Relaxed structures: HfNbN2

In HfNbN2, one N atom in 24 (next to 3 Hf and 3 Nb) was replaced by B, C or P. All runs used one cell of 48 atoms, in which the atoms and the lattice relaxed.

HfNbN2 (P-6m2), relaxed in SOGGA (VASP):
{"group": "P-6m2", "cell": {"a": 3.03, "c": 16.283}, "sites": [["Hf", "1d", "1/3", "2/3", 0.5], ["Hf", "2g", 0, 0, 0.3337], ["N", "2i", "2/3", "1/3", 0.0831], ["N", "2i", "2/3", "1/3", 0.2474], ["N", "2i", "2/3", "1/3", 0.4168], ["Nb", "1a", 0, 0, 0], ["Nb", "2h", "1/3", "2/3", 0.1665]]}

HfNbN2 (P-6m2), relaxed in HSE06 (our DFT code):
{"group": "P-6m2", "cell": {"a": 3.044, "c": 16.433}, "sites": [["Hf", "1d", "1/3", "2/3", 0.5], ["Hf", "2g", 0, 0, 0.3339], ["N", "2i", "2/3", "1/3", 0.0831], ["N", "2i", "2/3", "1/3", 0.2473], ["N", "2i", "2/3", "1/3", 0.4171], ["Nb", "1a", 0, 0, 0], ["Nb", "2h", "1/3", "2/3", 0.1664]]}

B substituting for N (next to 3 Hf and 3 Nb) in HfNbN2 (P-6m2), 1 in 24, relaxed in r2SCAN (our DFT code):
{"group": "P3m1", "cell": {"a": 6.134, "c": 16.484}, "sites": [["B", "1a", 0, 0, 0.7533], ["Hf", "1b", "1/3", "2/3", 0.4992], ["Hf", "1c", "2/3", "1/3", 0.3349], ["Hf", "1c", "2/3", "1/3", 0.6666], ["Hf", "3d", 0.1669, 0.3338, 0.3343], ["Hf", "3d", 0.1679, 0.3357, 0.6675], ["Hf", "3d", 0.3322, 0.1661, 0.4995], ["N", "1a", 0, 0, 0.0835], ["N", "1a", 0, 0, 0.2481], ["N", "1a", 0, 0, 0.4156], ["N", "1a", 0, 0, 0.5807], ["N", "1a", 0, 0, 0.9177], ["N", "3d", 0, 0.5, 0.2483], ["N", "3d", 0.0002, 0.5001, 0.7519], ["N", "3d", 0.0045, 0.5022, 0.9174], ["N", "3d", 0.5002, 0.0003, 0.0834], ["N", "3d", 0.5004, 0.0008, 0.4165], ["N", "3d", 0.5018, 0.0036, 0.5828], ["Nb", "1b", "1/3", "2/3", 0.1668], ["Nb", "1b", "1/3", "2/3", 0.8331], ["Nb", "1c", "2/3", "1/3", 0.9995], ["Nb", "3d", 0.1668, 0.3336, 0.9997], ["Nb", "3d", 0.333, 0.1665, 0.167], ["Nb", "3d", 0.3365, 0.1683, 0.832]]}

B substituting for N (next to 3 Hf and 3 Nb) in HfNbN2 (P-6m2), 1 in 24, relaxed in PBEsol (our DFT code):
{"group": "P3m1", "cell": {"a": 6.106, "c": 16.326}, "sites": [["B", "1a", 0, 0, 0.7542], ["Hf", "1b", "1/3", "2/3", 0.4992], ["Hf", "1c", "2/3", "1/3", 0.3341], ["Hf", "1c", "2/3", "1/3", 0.6672], ["Hf", "3d", 0.1668, 0.3336, 0.3336], ["Hf", "3d", 0.1679, 0.3359, 0.6677], ["Hf", "3d", 0.3323, 0.1662, 0.4996], ["N", "1a", 0, 0, 0.0831], ["N", "1a", 0, 0, 0.247], ["N", "1a", 0, 0, 0.4152], ["N", "1a", 0, 0, 0.5813], ["N", "1a", 0, 0, 0.918], ["N", "3d", 0, 0.5, 0.2472], ["N", "3d", 0, 0.5, 0.7531], ["N", "3d", 0.0044, 0.5022, 0.918], ["N", "3d", 0.5001, 0.0003, 0.0831], ["N", "3d", 0.5003, 0.0006, 0.4161], ["N", "3d", 0.5015, 0.0031, 0.583], ["Nb", "1b", "1/3", "2/3", 0.1662], ["Nb", "1b", "1/3", "2/3", 0.8335], ["Nb", "1c", "2/3", "1/3", 0.9997], ["Nb", "3d", 0.1667, 0.3334, 0.9997], ["Nb", "3d", 0.333, 0.1665, 0.1664], ["Nb", "3d", 0.3376, 0.1688, 0.833]]}

B substituting for N (next to 3 Hf and 3 Nb) in HfNbN2 (P-6m2), 1 in 24, relaxed in SOGGA (VASP):
{"group": "P3m1", "cell": {"a": 6.086, "c": 16.249}, "sites": [["B", "1a", 0, 0, 0.7541], ["Hf", "1b", "1/3", "2/3", 0.4991], ["Hf", "1c", "2/3", "1/3", 0.3341], ["Hf", "1c", "2/3", "1/3", 0.6673], ["Hf", "3d", 0.1668, 0.3336, 0.3336], ["Hf", "3d", 0.1681, 0.3361, 0.6675], ["Hf", "3d", 0.3324, 0.1662, 0.4996], ["N", "1a", 0, 0, 0.0832], ["N", "1a", 0, 0, 0.2473], ["N", "1a", 0, 0, 0.4152], ["N", "1a", 0, 0, 0.5813], ["N", "1a", 0, 0, 0.9179], ["N", "3d", 0, 0.5, 0.2474], ["N", "3d", 0.0001, 0.5, 0.7528], ["N", "3d", 0.0044, 0.5022, 0.9179], ["N", "3d", 0.5001, 0.0002, 0.0832], ["N", "3d", 0.5003, 0.0006, 0.4161], ["N", "3d", 0.5016, 0.0031, 0.5829], ["Nb", "1b", "1/3", "2/3", 0.1663], ["Nb", "1b", "1/3", "2/3", 0.8333], ["Nb", "1c", "2/3", "1/3", 0.9998], ["Nb", "3d", 0.1667, 0.3334, 0.9998], ["Nb", "3d", 0.333, 0.1665, 0.1666], ["Nb", "3d", 0.3377, 0.1689, 0.833]]}

B substituting for N (next to 3 Hf and 3 Nb) in HfNbN2 (P-6m2), 1 in 24, relaxed in HSE06 (our DFT code):
{"group": "P3m1", "cell": {"a": 6.114, "c": 16.4}, "sites": [["B", "1a", 0, 0, 0.7541], ["Hf", "1b", "1/3", "2/3", 0.499], ["Hf", "1c", "2/3", "1/3", 0.3346], ["Hf", "1c", "2/3", "1/3", 0.6673], ["Hf", "3d", 0.167, 0.334, 0.3339], ["Hf", "3d", 0.1679, 0.3358, 0.6679], ["Hf", "3d", 0.3322, 0.1661, 0.4993], ["N", "1a", 0, 0, 0.0833], ["N", "1a", 0, 0, 0.2473], ["N", "1a", 0, 0, 0.4153], ["N", "1a", 0, 0, 0.5809], ["N", "1a", 0, 0, 0.918], ["N", "3d", 0.0002, 0.5001, 0.2475], ["N", "3d", 0.0002, 0.5001, 0.7527], ["N", "3d", 0.0045, 0.5023, 0.9177], ["N", "3d", 0.5002, 0.0004, 0.0832], ["N", "3d", 0.5004, 0.0008, 0.4163], ["N", "3d", 0.5018, 0.0037, 0.5831], ["Nb", "1b", "1/3", "2/3", 0.1663], ["Nb", "1b", "1/3", "2/3", 0.8337], ["Nb", "1c", "2/3", "1/3", 0.9995], ["Nb", "3d", 0.1668, 0.3336, 0.9997], ["Nb", "3d", 0.3329, 0.1665, 0.1666], ["Nb", "3d", 0.3368, 0.1684, 0.8325]]}

C substituting for N (next to 3 Hf and 3 Nb) in HfNbN2 (P-6m2), 1 in 24, relaxed in r2SCAN (our DFT code):
{"group": "P3m1", "cell": {"a": 6.118, "c": 16.501}, "sites": [["C", "1a", 0, 0, 0.7525], ["Hf", "1b", "1/3", "2/3", 0.5], ["Hf", "1c", "2/3", "1/3", 0.3345], ["Hf", "1c", "2/3", "1/3", 0.6661], ["Hf", "3d", 0.1664, 0.3328, 0.6669], ["Hf", "3d", 0.1667, 0.3335, 0.3343], ["Hf", "3d", 0.3329, 0.1665, 0.4998], ["N", "1a", 0, 0, 0.0834], ["N", "1a", 0, 0, 0.2481], ["N", "1a", 0, 0, 0.4166], ["N", "1a", 0, 0, 0.5817], ["N", "1a", 0, 0, 0.9173], ["N", "3d", 0.0003, 0.5001, 0.7517], ["N", "3d", 0.0021, 0.501, 0.9169], ["N", "3d", 0.5, 0, 0.2482], ["N", "3d", 0.5001, 0.0001, 0.4169], ["N", "3d", 0.5001, 0.0003, 0.0833], ["N", "3d", 0.5006, 0.0013, 0.5829], ["Nb", "1b", "1/3", "2/3", 0.1669], ["Nb", "1b", "1/3", "2/3", 0.8332], ["Nb", "1c", "2/3", "1/3", 0.9995], ["Nb", "3d", 0.1668, 0.3337, 0.9998], ["Nb", "3d", 0.3325, 0.1663, 0.8322], ["Nb", "3d", 0.3332, 0.1666, 0.1669]]}

C substituting for N (next to 3 Hf and 3 Nb) in HfNbN2 (P-6m2), 1 in 24, relaxed in PBEsol (our DFT code):
{"group": "P3m1", "cell": {"a": 6.089, "c": 16.343}, "sites": [["C", "1a", 0, 0, 0.7534], ["Hf", "1b", "1/3", "2/3", 0.5], ["Hf", "1c", "2/3", "1/3", 0.3338], ["Hf", "1c", "2/3", "1/3", 0.6668], ["Hf", "3d", 0.1664, 0.3329, 0.6675], ["Hf", "3d", 0.1667, 0.3334, 0.3336], ["Hf", "3d", 0.333, 0.1665, 0.4998], ["N", "1a", 0, 0, 0.083], ["N", "1a", 0, 0, 0.2471], ["N", "1a", 0, 0, 0.4162], ["N", "1a", 0, 0, 0.5822], ["N", "1a", 0, 0, 0.9177], ["N", "3d", 0.0002, 0.5001, 0.7529], ["N", "3d", 0.002, 0.501, 0.9173], ["N", "3d", 0.5, 0, 0.4165], ["N", "3d", 0.5, 0.0001, 0.2471], ["N", "3d", 0.5001, 0.0003, 0.083], ["N", "3d", 0.5006, 0.0012, 0.5833], ["Nb", "1b", "1/3", "2/3", 0.1662], ["Nb", "1b", "1/3", "2/3", 0.8337], ["Nb", "1c", "2/3", "1/3", 0.9996], ["Nb", "3d", 0.1668, 0.3336, 0.9998], ["Nb", "3d", 0.333, 0.1665, 0.833], ["Nb", "3d", 0.3332, 0.1666, 0.1663]]}

C substituting for N (next to 3 Hf and 3 Nb) in HfNbN2 (P-6m2), 1 in 24, relaxed in SOGGA (VASP):
{"group": "P3m1", "cell": {"a": 6.07, "c": 16.264}, "sites": [["C", "1a", 0, 0, 0.7533], ["Hf", "1b", "1/3", "2/3", 0.4999], ["Hf", "1c", "2/3", "1/3", 0.3339], ["Hf", "1c", "2/3", "1/3", 0.6667], ["Hf", "3d", 0.1665, 0.333, 0.6673], ["Hf", "3d", 0.1667, 0.3334, 0.3337], ["Hf", "3d", 0.333, 0.1665, 0.4998], ["N", "1a", 0, 0, 0.0831], ["N", "1a", 0, 0, 0.2474], ["N", "1a", 0, 0, 0.4162], ["N", "1a", 0, 0, 0.5822], ["N", "1a", 0, 0, 0.9176], ["N", "3d", 0.0002, 0.5001, 0.7526], ["N", "3d", 0.002, 0.501, 0.9173], ["N", "3d", 0.5, 0, 0.2474], ["N", "3d", 0.5, 0.0001, 0.4165], ["N", "3d", 0.5001, 0.0002, 0.083], ["N", "3d", 0.5006, 0.0013, 0.5832], ["Nb", "1b", "1/3", "2/3", 0.1664], ["Nb", "1b", "1/3", "2/3", 0.8335], ["Nb", "1c", "2/3", "1/3", 0.9996], ["Nb", "3d", 0.1668, 0.3335, 0.9999], ["Nb", "3d", 0.3331, 0.1665, 0.8329], ["Nb", "3d", 0.3332, 0.1666, 0.1665]]}

C substituting for N (next to 3 Hf and 3 Nb) in HfNbN2 (P-6m2), 1 in 24, relaxed in HSE06 (our DFT code):
{"group": "P3m1", "cell": {"a": 6.098, "c": 16.416}, "sites": [["C", "1a", 0, 0, 0.7533], ["Hf", "1b", "1/3", "2/3", 0.4999], ["Hf", "1c", "2/3", "1/3", 0.3342], ["Hf", "1c", "2/3", "1/3", 0.6666], ["Hf", "3d", 0.1664, 0.3327, 0.6674], ["Hf", "3d", 0.1667, 0.3335, 0.3339], ["Hf", "3d", 0.3329, 0.1665, 0.4998], ["N", "1a", 0, 0, 0.0832], ["N", "1a", 0, 0, 0.2473], ["N", "1a", 0, 0, 0.4164], ["N", "1a", 0, 0, 0.5819], ["N", "1a", 0, 0, 0.9176], ["N", "3d", 0, 0.5, 0.2474], ["N", "3d", 0.0002, 0.5001, 0.7525], ["N", "3d", 0.0021, 0.5011, 0.9172], ["N", "3d", 0.5001, 0.0002, 0.4167], ["N", "3d", 0.5001, 0.0003, 0.0831], ["N", "3d", 0.5006, 0.0012, 0.5831], ["Nb", "1b", "1/3", "2/3", 0.1664], ["Nb", "1b", "1/3", "2/3", 0.8336], ["Nb", "1c", "2/3", "1/3", 0.9995], ["Nb", "3d", 0.1668, 0.3337, 0.9998], ["Nb", "3d", 0.3326, 0.1663, 0.8327], ["Nb", "3d", 0.3332, 0.1666, 0.1665]]}

P substituting for N (next to 3 Hf and 3 Nb) in HfNbN2 (P-6m2), 1 in 24, relaxed in r2SCAN (our DFT code):
{"group": "P3m1", "cell": {"a": 6.152, "c": 16.637}, "sites": [["Hf", "1b", "1/3", "2/3", 0.4961], ["Hf", "1c", "2/3", "1/3", 0.3335], ["Hf", "1c", "2/3", "1/3", 0.6669], ["Hf", "3d", 0.1673, 0.3346, 0.3334], ["Hf", "3d", 0.1742, 0.3483, 0.66], ["Hf", "3d", 0.3322, 0.1661, 0.4974], ["N", "1a", 0, 0, 0.0855], ["N", "1a", 0, 0, 0.2482], ["N", "1a", 0, 0, 0.4142], ["N", "1a", 0, 0, 0.5774], ["N", "1a", 0, 0, 0.9223], ["N", "3d", 0.0056, 0.5028, 0.92], ["N", "3d", 0.5001, 0.0001, 0.0851], ["N", "3d", 0.5001, 0.0003, 0.2482], ["N", "3d", 0.5007, 0.0013, 0.4153], ["N", "3d", 0.501, 0.0019, 0.7525], ["N", "3d", 0.503, 0.0061, 0.5793], ["Nb", "1b", "1/3", "2/3", 0.1676], ["Nb", "1b", "1/3", "2/3", 0.8337], ["Nb", "1c", "2/3", "1/3", 0.0025], ["Nb", "3d", 0.1664, 0.3329, 0.0024], ["Nb", "3d", 0.3332, 0.1666, 0.1678], ["Nb", "3d", 0.349, 0.1745, 0.8384], ["P", "1a", 0, 0, 0.753]]}

P substituting for N (next to 3 Hf and 3 Nb) in HfNbN2 (P-6m2), 1 in 24, relaxed in PBEsol (our DFT code):
{"group": "P3m1", "cell": {"a": 6.123, "c": 16.474}, "sites": [["Hf", "1b", "1/3", "2/3", 0.4963], ["Hf", "1c", "2/3", "1/3", 0.3327], ["Hf", "1c", "2/3", "1/3", 0.6675], ["Hf", "3d", 0.167, 0.3341, 0.3327], ["Hf", "3d", 0.1737, 0.3473, 0.6605], ["Hf", "3d", 0.3325, 0.1663, 0.4974], ["N", "1a", 0, 0, 0.0851], ["N", "1a", 0, 0, 0.2472], ["N", "1a", 0, 0, 0.414], ["N", "1a", 0, 0, 0.5783], ["N", "1a", 0, 0, 0.9223], ["N", "3d", 0.0066, 0.5033, 0.9205], ["N", "3d", 0.5001, 0.0002, 0.2471], ["N", "3d", 0.5001, 0.0003, 0.0847], ["N", "3d", 0.5004, 0.0008, 0.4148], ["N", "3d", 0.5007, 0.0014, 0.7536], ["N", "3d", 0.5029, 0.0058, 0.5796], ["Nb", "1b", "1/3", "2/3", 0.167], ["Nb", "1b", "1/3", "2/3", 0.8341], ["Nb", "1c", "2/3", "1/3", 0.0024], ["Nb", "3d", 0.1664, 0.3329, 0.0025], ["Nb", "3d", 0.3333, 0.1666, 0.1672], ["Nb", "3d", 0.3498, 0.1749, 0.8393], ["P", "1a", 0, 0, 0.7539]]}

P substituting for N (next to 3 Hf and 3 Nb) in HfNbN2 (P-6m2), 1 in 24, relaxed in SOGGA (VASP):
{"group": "P3m1", "cell": {"a": 6.103, "c": 16.397}, "sites": [["Hf", "1b", "1/3", "2/3", 0.4963], ["Hf", "1c", "2/3", "1/3", 0.3328], ["Hf", "1c", "2/3", "1/3", 0.6674], ["Hf", "3d", 0.167, 0.3341, 0.3327], ["Hf", "3d", 0.1737, 0.3474, 0.6603], ["Hf", "3d", 0.3325, 0.1662, 0.4973], ["N", "1a", 0, 0, 0.0851], ["N", "1a", 0, 0, 0.2475], ["N", "1a", 0, 0, 0.414], ["N", "1a", 0, 0, 0.5784], ["N", "1a", 0, 0, 0.9221], ["N", "3d", 0.0069, 0.5034, 0.9205], ["N", "3d", 0.5001, 0.0002, 0.2474], ["N", "3d", 0.5002, 0.0003, 0.0848], ["N", "3d", 0.5004, 0.0007, 0.4148], ["N", "3d", 0.5007, 0.0014, 0.7533], ["N", "3d", 0.5029, 0.0059, 0.5795], ["Nb", "1b", "1/3", "2/3", 0.1671], ["Nb", "1b", "1/3", "2/3", 0.8339], ["Nb", "1c", "2/3", "1/3", 0.0023], ["Nb", "3d", 0.1665, 0.3329, 0.0025], ["Nb", "3d", 0.3333, 0.1666, 0.1673], ["Nb", "3d", 0.3497, 0.1749, 0.8393], ["P", "1a", 0, 0, 0.7539]]}

P substituting for N (next to 3 Hf and 3 Nb) in HfNbN2 (P-6m2), 1 in 24, relaxed in HSE06 (our DFT code):
{"group": "P3m1", "cell": {"a": 6.131, "c": 16.555}, "sites": [["Hf", "1b", "1/3", "2/3", 0.496], ["Hf", "1c", "2/3", "1/3", 0.3331], ["Hf", "1c", "2/3", "1/3", 0.6674], ["Hf", "3d", 0.1675, 0.3351, 0.3331], ["Hf", "3d", 0.1744, 0.3487, 0.6604], ["Hf", "3d", 0.3322, 0.1661, 0.4973], ["N", "1a", 0, 0, 0.0853], ["N", "1a", 0, 0, 0.2474], ["N", "1a", 0, 0, 0.414], ["N", "1a", 0, 0, 0.5777], ["N", "1a", 0, 0, 0.9224], ["N", "3d", 0.0056, 0.5028, 0.9203], ["N", "3d", 0.5001, 0.0001, 0.0848], ["N", "3d", 0.5002, 0.0005, 0.2475], ["N", "3d", 0.5008, 0.0017, 0.415], ["N", "3d", 0.5011, 0.0022, 0.7534], ["N", "3d", 0.5031, 0.0063, 0.5794], ["Nb", "1b", "1/3", "2/3", 0.1671], ["Nb", "1b", "1/3", "2/3", 0.8343], ["Nb", "1c", "2/3", "1/3", 0.0025], ["Nb", "3d", 0.1665, 0.3329, 0.0024], ["Nb", "3d", 0.3333, 0.1667, 0.1673], ["Nb", "3d", 0.3492, 0.1746, 0.8388], ["P", "1a", 0, 0, 0.7537]]}
